Relaxed structures: CoPd6Zn

One point defect at a time was put into CoPd6Zn: Pd-on-Co antisite; Co-on-Zn antisite; H interstitial. The perfect cell has 32 atoms. Its lattice was held, and the atoms relaxed.

CoPd6Zn (P4/mmm), spin-polarized, relaxed in r2SCAN:
{"group": "P4/mmm", "cell": {"a": 3.838, "c": 7.795}, "sites": [["Co", "1a", 0, 0, 0], ["Pd", "1c", 0.5, 0.5, 0], ["Pd", "1d", 0.5, 0.5, 0.5], ["Pd", "4i", 0, 0.5, 0.2471], ["Zn", "1b", 0, 0, 0.5]]}

CoPd6Zn (P4/mmm), spin-polarized, relaxed in PBEsol:
{"group": "P4/mmm", "cell": {"a": 3.821, "c": 7.649}, "sites": [["Co", "1a", 0, 0, 0], ["Pd", "1c", 0.5, 0.5, 0], ["Pd", "1d", 0.5, 0.5, 0.5], ["Pd", "4i", 0, 0.5, 0.2454], ["Zn", "1b", 0, 0, 0.5]]}

A neutral Pd-on-Co antisite in CoPd6Zn (P4/mmm), 32-atom cell, spin-polarized, relaxed in r2SCAN:
{"group": "I4/mmm", "cell": {"a": 7.677, "c": 15.591}, "sites": [["Co", "2b", 0, 0, 0.5], ["Co", "4c", 0, 0.5, 0], ["Pd", "2a", 0, 0, 0], ["Pd", "8f", 0.25, 0.25, 0.25], ["Pd", "8h", 0.2473, 0.2473, 0.5], ["Pd", "16n", 0, 0.2488, 0.376], ["Pd", "16n", 0, 0.2531, 0.125], ["Zn", "4d", 0, 0.5, 0.25], ["Zn", "4e", 0, 0, 0.2492]]}

A neutral Pd-on-Co antisite in CoPd6Zn (P4/mmm), 32-atom cell, spin-polarized, relaxed in PBEsol:
{"group": "I4/mmm", "cell": {"a": 7.642, "c": 15.298}, "sites": [["Co", "2b", 0, 0, 0.5], ["Co", "4c", 0, 0.5, 0], ["Pd", "2a", 0, 0, 0], ["Pd", "8f", 0.25, 0.25, 0.25], ["Pd", "8h", 0.247, 0.247, 0.5], ["Pd", "16n", 0, 0.2487, 0.3766], ["Pd", "16n", 0, 0.254, 0.1244], ["Zn", "4d", 0, 0.5, 0.25], ["Zn", "4e", 0, 0, 0.2487]]}

A neutral Co-on-Zn antisite in CoPd6Zn (P4/mmm), 32-atom cell, spin-polarized, relaxed in r2SCAN:
{"group": "I4/mmm", "cell": {"a": 7.677, "c": 15.591}, "sites": [["Co", "2a", 0, 0, 0], ["Co", "4d", 0, 0.5, 0.25], ["Co", "4e", 0, 0, 0.2496], ["Pd", "8f", 0.25, 0.25, 0.25], ["Pd", "8h", 0.2492, 0.2492, 0.5], ["Pd", "16n", 0, 0.2492, 0.1252], ["Pd", "16n", 0, 0.2503, 0.3733], ["Zn", "2b", 0, 0, 0.5], ["Zn", "4c", 0, 0.5, 0]]}

A neutral Co-on-Zn antisite in CoPd6Zn (P4/mmm), 32-atom cell, spin-polarized, relaxed in PBEsol:
{"group": "I4/mmm", "cell": {"a": 7.642, "c": 15.298}, "sites": [["Co", "2a", 0, 0, 0], ["Co", "4d", 0, 0.5, 0.25], ["Co", "4e", 0, 0, 0.2502], ["Pd", "8f", 0.25, 0.25, 0.25], ["Pd", "8h", 0.2472, 0.2472, 0], ["Pd", "16n", 0, 0.2488, 0.1267], ["Pd", "16n", 0, 0.2501, 0.3733], ["Zn", "2b", 0, 0, 0.5], ["Zn", "4c", 0, 0.5, 0]]}

A neutral H interstitial in CoPd6Zn (P4/mmm), 32-atom cell, spin-polarized, relaxed in r2SCAN:
{"group": "I4mm", "cell": {"a": 7.677, "c": 15.591}, "sites": [["Co", "8c", 0.2485, 0.2485, 0.7491], ["H", "2a", 0, 0, 0.3768], ["Pd", "2a", 0, 0, 0.2489], ["Pd", "2a", 0, 0, 0.5015], ["Pd", "2a", 0, 0, 0.75], ["Pd", "2a", 0, 0, 0.9999], ["Pd", "4b", 0, 0.5, 0.0003], ["Pd", "4b", 0, 0.5, 0.2498], ["Pd", "8d", 0, 0.2496, 0.8735], ["Pd", "8d", 0, 0.25, 0.1262], ["Pd", "8d", 0, 0.2502, 0.6267], ["Pd", "8d", 0, 0.2529, 0.3736], ["Zn", "8c", 0.2493, 0.2493, 0.0003]]}

A neutral H interstitial in CoPd6Zn (P4/mmm), 32-atom cell, spin-polarized, relaxed in PBEsol:
{"group": "I4mm", "cell": {"a": 7.642, "c": 15.298}, "sites": [["Co", "8c", 0.2484, 0.2484, 0.7491], ["H", "2a", 0, 0, 0.3782], ["Pd", "2a", 0, 0, 0.2486], ["Pd", "2a", 0, 0, 0.5021], ["Pd", "2a", 0, 0, 0.7498], ["Pd", "2a", 0, 0, 0.9999], ["Pd", "4b", 0, 0.5, 0.0003], ["Pd", "4b", 0, 0.5, 0.2497], ["Pd", "8d", 0, 0.2494, 0.8726], ["Pd", "8d", 0, 0.25, 0.1269], ["Pd", "8d", 0, 0.2504, 0.6276], ["Pd", "8d", 0, 0.2531, 0.3728], ["Zn", "8c", 0.2493, 0.2493, 0.0002]]}
